Relaxed structures: V4Pt

Films of V4Pt with (10-11) faces were cut to different thicknesses. Each has the bulk's composition, and bare surfaces. Indices refer to the conventional cell of the ordered crystal (R-3m). On the cubic axes of the simpler crystal in which V and Pt aren't told apart, (10-11) is of the type {411}. The in-plane lattice was held at the bulk's, and all atoms relaxed.

The (10-11) surface of V4Pt (R-3m), 3.5 Å film, relaxed in r2SCAN (VASP):
5
Lattice="4.9895 0.0086 0 -1.8037 3.8314 0 0 0 15.8558" pbc="T T F"
V 1.682 0.792 6.808
V 2.37 3.456 7.323
Pt 0.004 2.342 7.928
V 2.628 1.237 8.533
V 0.13 0.061 9.048

The (10-11) surface of V4Pt (R-3m), 3.5 Å film, relaxed in PBEsol (Quantum ESPRESSO):
5
Lattice="4.9392 -0.0001 0 -1.7921 3.8068 0 0 0 15.8558" pbc="T T F"
V 1.692 0.797 6.826
V 2.356 3.434 7.328
Pt 0 2.325 7.928
V 2.584 1.216 8.528
V 0.1 0.047 9.03

The (10-11) surface of V4Pt (R-3m), 7.0 Å film, relaxed in r2SCAN (VASP):
10
Lattice="4.9895 0.0086 0 -1.8037 3.8314 0 0 0 19.3647" pbc="T T F"
V 1.505 0.709 6.745
V 2.536 3.534 7.356
Pt 0.087 2.381 7.831
V 2.737 1.289 8.582
V 0.38 0.179 9.382
V 1.436 3.016 9.983
V 4.068 1.915 10.782
Pt 1.729 0.814 11.534
V 2.466 3.501 12.009
V 0.311 2.487 12.62

The (10-11) surface of V4Pt (R-3m), 7.0 Å film, relaxed in PBEsol (Quantum ESPRESSO):
10
Lattice="4.9392 -0.0001 0 -1.7921 3.8068 0 0 0 19.3647" pbc="T T F"
V 1.55 0.73 6.774
V 2.507 3.506 7.371
Pt 0.092 2.369 7.851
V 2.712 1.276 8.594
V 0.368 0.173 9.368
V 1.424 2.995 9.997
V 4.02 1.892 10.771
Pt 1.7 0.8 11.513
V 2.432 3.47 11.993
V 0.242 2.439 12.591

The (10-11) surface of V4Pt (R-3m), 10.5 Å film, relaxed in r2SCAN (VASP):
15
Lattice="4.9895 0.0086 0 -1.8037 3.8314 0 0 0 22.8735" pbc="T T F"
V 1.432 0.674 6.735
V 2.498 3.516 7.307
Pt 0.081 2.378 7.834
V 2.724 1.282 8.588
V 0.32 0.151 9.347
V 1.38 2.99 9.977
V -0.894 1.92 10.757
Pt 1.812 0.853 11.437
V 2.713 3.618 12.117
V 0.44 2.548 12.897
V 3.303 1.555 13.527
V 0.9 0.424 14.286
Pt 1.739 3.159 15.039
V -0.678 2.021 15.566
V 2.192 1.032 16.138

The (10-11) surface of V4Pt (R-3m), 10.5 Å film, relaxed in PBEsol (Quantum ESPRESSO):
15
Lattice="4.9392 -0.0001 0 -1.7921 3.8068 0 0 0 22.8735" pbc="T T F"
V 1.454 0.684 6.769
V 2.467 3.487 7.338
Pt 0.077 2.362 7.866
V 2.696 1.269 8.608
V 0.318 0.15 9.354
V 1.367 2.969 9.991
V -0.879 1.911 10.758
Pt 1.792 0.844 11.437
V 2.671 3.583 12.116
V 0.425 2.525 12.882
V 3.266 1.538 13.519
V 0.888 0.418 14.265
Pt 1.715 3.132 15.008
V -0.675 2.007 15.536
V 2.13 1.003 16.105
